Relaxed structures: Cu3AsSe4

Hydrostatic pressure was applied to Cu3AsSe4. The atoms and the lattice relaxed at each pressure.

Cu3AsSe4 (P-43m), relaxed in vdW-DF3-opt2 (Quantum ESPRESSO):
{"group": "P-43m", "cell": {"a": 5.572}, "sites": [["As", "1a", 0, 0, 0], ["Cu", "3c", 0, 0.5, 0.5], ["Se", "4e", 0.261, 0.261, 0.261]]}

Cu3AsSe4 (P-43m), relaxed in rMS-RPBEl (VASP):
{"group": "P-43m", "cell": {"a": 5.584}, "sites": [["As", "1a", 0, 0, 0], ["Cu", "3c", 0, 0.5, 0.5], ["Se", "4e", 0.2584, 0.2584, 0.2584]]}

Cu3AsSe4 (P-43m), relaxed in HSEsol (our DFT code):
{"group": "P-43m", "cell": {"a": 5.499}, "sites": [["As", "1a", 0, 0, 0], ["Cu", "3c", 0, 0.5, 0.5], ["Se", "4e", 0.2518, 0.2518, 0.2518]]}

Cu3AsSe4 (P-43m), at 0.5 GPa, relaxed in r2SCAN (our DFT code):
{"group": "P-43m", "cell": {"a": 5.543}, "sites": [["As", "1a", 0, 0, 0], ["Cu", "3c", 0, 0.5, 0.5], ["Se", "4e", 0.2581, 0.2581, 0.2581]]}

Cu3AsSe4 (P-43m), at 0.5 GPa, relaxed in PBEsol (our DFT code):
{"group": "P-43m", "cell": {"a": 5.506}, "sites": [["As", "1a", 0, 0, 0], ["Cu", "3c", 0, 0.5, 0.5], ["Se", "4e", 0.2604, 0.2604, 0.2604]]}

Cu3AsSe4 (P-43m), at 0.5 GPa, relaxed in vdW-DF3-opt2 (Quantum ESPRESSO):
{"group": "P-43m", "cell": {"a": 5.559}, "sites": [["As", "1a", 0, 0, 0], ["Cu", "3c", 0, 0.5, 0.5], ["Se", "4e", 0.2611, 0.2611, 0.2611]]}

Cu3AsSe4 (P-43m), at 0.5 GPa, relaxed in HSE06 (our DFT code):
{"group": "P-43m", "cell": {"a": 5.557}, "sites": [["As", "1a", 0, 0, 0], ["Cu", "3c", 0, 0.5, 0.5], ["Se", "4e", 0.25, 0.25, 0.25]]}

Cu3AsSe4 (P-43m), at 0.5 GPa, relaxed in LDA (CP2K):
{"group": "P-43m", "cell": {"a": 5.484}, "sites": [["As", "1a", 0, 0, 0], ["Cu", "3c", 0, 0.5, 0.5], ["Se", "4e", 0.2605, 0.2605, 0.2605]]}

Cu3AsSe4 (P-43m), at 1 GPa, relaxed in r2SCAN (our DFT code):
{"group": "P-43m", "cell": {"a": 5.531}, "sites": [["As", "1a", 0, 0, 0], ["Cu", "3c", 0, 0.5, 0.5], ["Se", "4e", 0.2581, 0.2581, 0.2581]]}

Cu3AsSe4 (P-43m), at 1 GPa, relaxed in PBEsol (our DFT code):
{"group": "P-43m", "cell": {"a": 5.494}, "sites": [["As", "1a", 0, 0, 0], ["Cu", "3c", 0, 0.5, 0.5], ["Se", "4e", 0.2605, 0.2605, 0.2605]]}

Cu3AsSe4 (P-43m), at 1 GPa, relaxed in vdW-DF3-opt2 (Quantum ESPRESSO):
{"group": "P-43m", "cell": {"a": 5.545}, "sites": [["As", "1a", 0, 0, 0], ["Cu", "3c", 0, 0.5, 0.5], ["Se", "4e", 0.2611, 0.2611, 0.2611]]}

Cu3AsSe4 (P-43m), at 1 GPa, relaxed in HSE06 (our DFT code):
{"group": "P-43m", "cell": {"a": 5.543}, "sites": [["As", "1a", 0, 0, 0], ["Cu", "3c", 0, 0.5, 0.5], ["Se", "4e", 0.2502, 0.2502, 0.2502]]}

Cu3AsSe4 (P-43m), at 1 GPa, relaxed in LDA (CP2K):
{"group": "P-43m", "cell": {"a": 5.472}, "sites": [["As", "1a", 0, 0, 0], ["Cu", "3c", 0, 0.5, 0.5], ["Se", "4e", 0.2605, 0.2605, 0.2605]]}

Cu3AsSe4 (P-43m), at 1.5 GPa, relaxed in r2SCAN (our DFT code):
{"group": "P-43m", "cell": {"a": 5.518}, "sites": [["As", "1a", 0, 0, 0], ["Cu", "3c", 0, 0.5, 0.5], ["Se", "4e", 0.2581, 0.2581, 0.2581]]}

Cu3AsSe4 (P-43m), at 1.5 GPa, relaxed in PBEsol (our DFT code):
{"group": "P-43m", "cell": {"a": 5.482}, "sites": [["As", "1a", 0, 0, 0], ["Cu", "3c", 0, 0.5, 0.5], ["Se", "4e", 0.2605, 0.2605, 0.2605]]}

Cu3AsSe4 (P-43m), at 1.5 GPa, relaxed in vdW-DF3-opt2 (Quantum ESPRESSO):
{"group": "P-43m", "cell": {"a": 5.533}, "sites": [["As", "1a", 0, 0, 0], ["Cu", "3c", 0, 0.5, 0.5], ["Se", "4e", 0.2611, 0.2611, 0.2611]]}

Cu3AsSe4 (P-43m), at 1.5 GPa, relaxed in HSEsol (our DFT code):
{"group": "P-43m", "cell": {"a": 5.463}, "sites": [["As", "1a", 0, 0, 0], ["Cu", "3c", 0, 0.5, 0.5], ["Se", "4e", 0.2521, 0.2521, 0.2521]]}

Cu3AsSe4 (P-43m), at 1.5 GPa, relaxed in HSE06 (our DFT code):
{"group": "P-43m", "cell": {"a": 5.53}, "sites": [["As", "1a", 0, 0, 0], ["Cu", "3c", 0, 0.5, 0.5], ["Se", "4e", 0.2504, 0.2504, 0.2504]]}

Cu3AsSe4 (P-43m), at 1.5 GPa, relaxed in LDA (CP2K):
{"group": "P-43m", "cell": {"a": 5.462}, "sites": [["As", "1a", 0, 0, 0], ["Cu", "3c", 0, 0.5, 0.5], ["Se", "4e", 0.2605, 0.2605, 0.2605]]}
